Relaxed structures: SnWO5

Biaxial strain was applied to SnWO5 in the (010) plane. Positive strain is tensile. Indices refer to the conventional cell of the ordered crystal (Pm). The atoms and the rest of the lattice relaxed, so that the only stress is the imposed one.

SnWO5 (Pm), unstable to distortion according to a learned potential, relaxed in r2SCAN (VASP):
{"group": "Pm", "cell": {"a": 3.792, "b": 3.781, "c": 6.696, "beta": 97.66}, "sites": [["O", "1a", 0.2004, 0, 0.8261], ["O", "1a", 0.6173, 0, 0.5118], ["O", "1a", 0.7569, 0, 0.0903], ["O", "1b", 0.2237, 0.5, 0.2697], ["O", "1b", 0.6848, 0.5, 0.7945], ["Sn", "1a", 0.3064, 0, 0.226], ["W", "1a", 0.7105, 0, 0.7817]]}

SnWO5 (Pm), +0.75% biaxial strain in the (010) plane, relaxed in r2SCAN (VASP):
{"group": "Pm", "cell": {"a": 3.822, "b": 3.774, "c": 6.746, "beta": 97.68}, "sites": [["O", "1a", 0.1977, 0, 0.8243], ["O", "1a", 0.6137, 0, 0.514], ["O", "1a", 0.7577, 0, 0.0896], ["O", "1b", 0.2244, 0.5, 0.268], ["O", "1b", 0.6819, 0.5, 0.796], ["Sn", "1a", 0.3119, 0, 0.2258], ["W", "1a", 0.7127, 0, 0.7823]]}

SnWO5 (Pm), +0.75% biaxial strain in the (010) plane, relaxed in PBE (VASP):
{"group": "Pm", "cell": {"a": 3.854, "b": 3.795, "c": 6.886, "beta": 98.04}, "sites": [["O", "1a", 0.1944, 0, 0.8196], ["O", "1a", 0.6129, 0, 0.5171], ["O", "1a", 0.76, 0, 0.0868], ["O", "1b", 0.2191, 0.5, 0.2716], ["O", "1b", 0.6798, 0.5, 0.7958], ["Sn", "1a", 0.3222, 0, 0.2273], ["W", "1a", 0.7118, 0, 0.782]]}

SnWO5 (Pm), +1.5% biaxial strain in the (010) plane, relaxed in r2SCAN (VASP):
{"group": "Pm", "cell": {"a": 3.85, "b": 3.766, "c": 6.796, "beta": 97.68}, "sites": [["O", "1a", 0.1945, 0, 0.822], ["O", "1a", 0.612, 0, 0.516], ["O", "1a", 0.7581, 0, 0.0886], ["O", "1b", 0.2237, 0.5, 0.2666], ["O", "1b", 0.6782, 0.5, 0.7973], ["Sn", "1a", 0.3184, 0, 0.2266], ["W", "1a", 0.7151, 0, 0.7829]]}

SnWO5 (Pm), +1.5% biaxial strain in the (010) plane, relaxed in PBE (VASP):
{"group": "Pm", "cell": {"a": 3.883, "b": 3.787, "c": 6.937, "beta": 98.04}, "sites": [["O", "1a", 0.1907, 0, 0.8173], ["O", "1a", 0.6117, 0, 0.519], ["O", "1a", 0.76, 0, 0.0858], ["O", "1b", 0.2179, 0.5, 0.2697], ["O", "1b", 0.6759, 0.5, 0.797], ["Sn", "1a", 0.3298, 0, 0.2285], ["W", "1a", 0.714, 0, 0.7826]]}

SnWO5 (Pm), +2.25% biaxial strain in the (010) plane, relaxed in r2SCAN (VASP):
{"group": "Pm", "cell": {"a": 3.878, "b": 3.756, "c": 6.846, "beta": 97.68}, "sites": [["O", "1a", 0.1907, 0, 0.8192], ["O", "1a", 0.6115, 0, 0.5178], ["O", "1a", 0.7577, 0, 0.0873], ["O", "1b", 0.2216, 0.5, 0.2648], ["O", "1b", 0.6739, 0.5, 0.7985], ["Sn", "1a", 0.327, 0, 0.2287], ["W", "1a", 0.7176, 0, 0.7837]]}

SnWO5 (Pm), +2.25% biaxial strain in the (010) plane, relaxed in PBE (VASP):
{"group": "Pm", "cell": {"a": 3.912, "b": 3.777, "c": 6.989, "beta": 98.04}, "sites": [["O", "1a", 0.1864, 0, 0.8148], ["O", "1a", 0.6113, 0, 0.5209], ["O", "1a", 0.7593, 0, 0.0844], ["O", "1b", 0.2158, 0.5, 0.267], ["O", "1b", 0.6714, 0.5, 0.7982], ["Sn", "1a", 0.3398, 0, 0.2311], ["W", "1a", 0.7161, 0, 0.7836]]}

SnWO5 (Pm), +2.25% biaxial strain in the (010) plane, other dimensions held, relaxed in r2SCAN (VASP):
{"group": "Pm", "cell": {"a": 3.878, "b": 3.781, "c": 6.846, "beta": 97.68}, "sites": [["O", "1a", 0.1905, 0, 0.82], ["O", "1a", 0.6077, 0, 0.5186], ["O", "1a", 0.7578, 0, 0.088], ["O", "1b", 0.226, 0.5, 0.2626], ["O", "1b", 0.6775, 0.5, 0.7983], ["Sn", "1a", 0.3245, 0, 0.2283], ["W", "1a", 0.7161, 0, 0.7843]]}

SnWO5 (Pm), +2.25% biaxial strain in the (010) plane, other dimensions held, relaxed in PBE (VASP):
{"group": "Pm", "cell": {"a": 3.912, "b": 3.802, "c": 6.989, "beta": 98.04}, "sites": [["O", "1a", 0.1864, 0, 0.8154], ["O", "1a", 0.6079, 0, 0.5215], ["O", "1a", 0.7593, 0, 0.085], ["O", "1b", 0.2192, 0.5, 0.2653], ["O", "1b", 0.6753, 0.5, 0.7979], ["Sn", "1a", 0.3371, 0, 0.2308], ["W", "1a", 0.7149, 0, 0.7841]]}
